Crystal record: ErNi4Sn6 (I-42m)

The starting structure is that of GdRu4Sn6 (I-42m), with Gd replaced by Er, and Ru replaced by Ni.

Method
VASP relaxed the atoms and the lattice in PBE, with PBE PAW potentials (Ni_pv, Sn_d, Er_3), a 520 eV cutoff, Gaussian smearing of 0.1 eV and 5×5×5 k-points along the computed cell's own vectors. The spins are collinear and spin–orbit coupling is left out, so no moment has an orbital part. An atom's moment is the part within a sphere round it, so the atoms' moments needn't add up to the cell's.

Computing times, on virtual CPUs of a shared Intel Xeon server
Method | k-points | Work | Runs | Total CPU time
PBE (VASP) | 5×5×5 | 1 cell of 11 atoms, relaxed | 6 | 3 h
A total includes any relaxation, mostly from another method's geometry, and further runs for band edges, spin states, other properties or references, whose cells and meshes can differ.

The 4f electrons of Er are frozen in the core, as in Er³⁺, so no computed moment includes theirs. By Hund's rules the free ion has 9 μB, from spin and orbit together, and a crystal's field can lower that. The PBE formation energy is against the pure elements, each relaxed by the same method, and has no fitted corrections. In a test on known compounds, such values lay typically 0.05 eV per atom from measured enthalpies, and over 0.18 in one case of ten. It doesn't show whether the crystal is stable against other compounds.

Structure
The crystal is tetragonal, I-42m (No. 121), with a = 6.792 Å, c = 9.430 Å. These and the sites are of the conventional cell, and the computed one has 11 atoms.

Element | Site | Position | Spin moment in PBE, without the 4f electrons of Er (μB)
Ni | 8i | 0.1759, 0.8241, 0.0684 | 0.00
Sn | 4c | 0, 1/2, 0 | 0.00
Sn | 8i | 0.1720, 0.1720, 0.2114 | 0.00
Er | 2b | 0, 0, 1/2 | 0.00

Results
Property | Method and value
Net spin moment of the 11-atom cell, without the 4f electrons of Er | PBE gives 0.00 μB
Formation energy | PBE gives −0.272 eV/atom
Volume | PBE gives 19.77 Å³ per atom

In PBE the state given has no atom with a moment of 0.1 μB or more, and no gap or one of under 0.1 eV. Its spins started with sizes of 1.5 μB on Ni. The crystal was first relaxed from a start with parallel spins, and two other patterns of signs were then tried at that geometry. Both ended with much the same moments as the first. An order that wasn't tried may lie lower. The relaxation kept the symmetry of the atoms and their starting spins. Any distortions of under 0.02 Å were then averaged out.